Relaxed structures: VSiTe

In VSiTe, one Te atom in 8 was replaced by Se or I. All runs used one cell of 24 atoms, in which the atoms and the lattice relaxed.

VSiTe (P4/nmm), relaxed in optPBE-vdW (VASP):
{"group": "P4/nmm", "origin": 2, "cell": {"a": 3.477, "c": 9.873}, "sites": [["Si", "2a", 0.25, 0.75, 0], ["Te", "2c", 0.25, 0.25, 0.6733], ["V", "2c", 0.25, 0.25, 0.1886]]}

VSiTe (P4/nmm), relaxed in HSE06+D3(BJ) (our DFT code):
{"group": "P4/nmm", "origin": 2, "cell": {"a": 3.386, "c": 8.996}, "sites": [["Si", "2a", 0.25, 0.75, 0], ["Te", "2c", 0.25, 0.25, 0.6589], ["V", "2c", 0.25, 0.25, 0.2005]]}

Se substituting for Te in VSiTe (P4/nmm), 1 in 8, relaxed in r2SCAN+D3(BJ) (our DFT code):
{"group": "I4mm", "cell": {"a": 6.83, "c": 19.047}, "sites": [["Se", "2a", 0, 0, 0.3442], ["Si", "8d", 0, 0.2497, 0.5007], ["Si", "8d", 0, 0.2507, 0.9984], ["Te", "2a", 0, 0, 0.8354], ["Te", "4b", 0, 0.5, 0.3324], ["Te", "8c", 0.2489, 0.2489, 0.1662], ["V", "2a", 0, 0, 0.0951], ["V", "2a", 0, 0, 0.597], ["V", "4b", 0, 0.5, 0.096], ["V", "8c", 0.2432, 0.2432, 0.4026]]}

Se substituting for Te in VSiTe (P4/nmm), 1 in 8, relaxed in rVV10 (our DFT code):
{"group": "I4mm", "cell": {"a": 6.919, "c": 19.515}, "sites": [["Se", "2a", 0, 0, 0.3441], ["Si", "8d", 0, 0.2498, 0.5007], ["Si", "8d", 0, 0.2507, 0.9984], ["Te", "2a", 0, 0, 0.8356], ["Te", "4b", 0, 0.5, 0.3324], ["Te", "8c", 0.249, 0.249, 0.1662], ["V", "2a", 0, 0, 0.094], ["V", "2a", 0, 0, 0.596], ["V", "4b", 0, 0.5, 0.0949], ["V", "8c", 0.2429, 0.2429, 0.4037]]}

Se substituting for Te in VSiTe (P4/nmm), 1 in 8, relaxed in optPBE-vdW (VASP):
{"group": "I4mm", "cell": {"a": 6.926, "c": 19.647}, "sites": [["Se", "2a", 0, 0, 0.3461], ["Si", "8d", 0, 0.2498, 0.5007], ["Si", "8d", 0, 0.2507, 0.9984], ["Te", "2a", 0, 0, 0.8374], ["Te", "4b", 0, 0.5, 0.3344], ["Te", "8c", 0.2491, 0.2491, 0.1642], ["V", "2a", 0, 0, 0.0934], ["V", "2a", 0, 0, 0.5953], ["V", "4b", 0, 0.5, 0.0943], ["V", "8c", 0.2429, 0.2429, 0.4043]]}

Se substituting for Te in VSiTe (P4/nmm), 1 in 8, relaxed in HSE06+D3(BJ) (our DFT code):
{"group": "I4mm", "cell": {"a": 6.747, "c": 17.886}, "sites": [["Se", "2a", 0, 0, 0.3379], ["Si", "8d", 0, 0.2495, 0.5008], ["Si", "8d", 0, 0.2509, 0.9982], ["Te", "2a", 0, 0, 0.8304], ["Te", "4b", 0, 0.5, 0.3274], ["Te", "8c", 0.2479, 0.2479, 0.1716], ["V", "2a", 0, 0, 0.0993], ["V", "2a", 0, 0, 0.6016], ["V", "4b", 0, 0.5, 0.1002], ["V", "8c", 0.2432, 0.2432, 0.3982]]}

I substituting for Te in VSiTe (P4/nmm), 1 in 8, relaxed in r2SCAN+D3(BJ) (our DFT code):
{"group": "I4mm", "cell": {"a": 6.865, "c": 19.273}, "sites": [["I", "2a", 0, 0, 0.3317], ["Si", "8d", 0, 0.2493, 0.0003], ["Si", "8d", 0, 0.2498, 0.5], ["Te", "2a", 0, 0, 0.8344], ["Te", "4b", 0, 0.5, 0.3363], ["Te", "8c", 0.25, 0.25, 0.1645], ["V", "2a", 0, 0, 0.0958], ["V", "2a", 0, 0, 0.5955], ["V", "4b", 0, 0.5, 0.0951], ["V", "8c", 0.2477, 0.2477, 0.905]]}

I substituting for Te in VSiTe (P4/nmm), 1 in 8, relaxed in rVV10 (our DFT code):
{"group": "I4mm", "cell": {"a": 6.955, "c": 19.714}, "sites": [["I", "2a", 0, 0, 0.3317], ["Si", "8d", 0, 0.2492, 0.0004], ["Si", "8d", 0, 0.2499, 0.4999], ["Te", "2a", 0, 0, 0.8338], ["Te", "4b", 0, 0.5, 0.3362], ["Te", "8c", 0.2499, 0.2499, 0.6646], ["V", "2a", 0, 0, 0.095], ["V", "2a", 0, 0, 0.5945], ["V", "4b", 0, 0.5, 0.0943], ["V", "8c", 0.2471, 0.2471, 0.906]]}

I substituting for Te in VSiTe (P4/nmm), 1 in 8, relaxed in optPBE-vdW (VASP):
{"group": "I4mm", "cell": {"a": 6.963, "c": 19.84}, "sites": [["I", "2a", 0, 0, 0.3337], ["Si", "8d", 0, 0.2492, 0.0004], ["Si", "8d", 0, 0.2498, 0.5], ["Te", "2a", 0, 0, 0.836], ["Te", "4b", 0, 0.5, 0.3382], ["Te", "8c", 0.2499, 0.2499, 0.6627], ["V", "2a", 0, 0, 0.0943], ["V", "2a", 0, 0, 0.5939], ["V", "4b", 0, 0.5, 0.0936], ["V", "8c", 0.2473, 0.2473, 0.9066]]}

I substituting for Te in VSiTe (P4/nmm), 1 in 8, relaxed in HSE06+D3(BJ) (our DFT code):
{"group": "I4mm", "cell": {"a": 6.773, "c": 18.193}, "sites": [["I", "2a", 0, 0, 0.3288], ["Si", "8d", 0, 0.2495, 0.0002], ["Si", "8d", 0, 0.2499, 0.5002], ["Te", "2a", 0, 0, 0.8296], ["Te", "4b", 0, 0.5, 0.3309], ["Te", "8c", 0.2495, 0.2495, 0.1693], ["V", "2a", 0, 0, 0.0994], ["V", "2a", 0, 0, 0.5995], ["V", "4b", 0, 0.5, 0.099], ["V", "8c", 0.2482, 0.2482, 0.901]]}
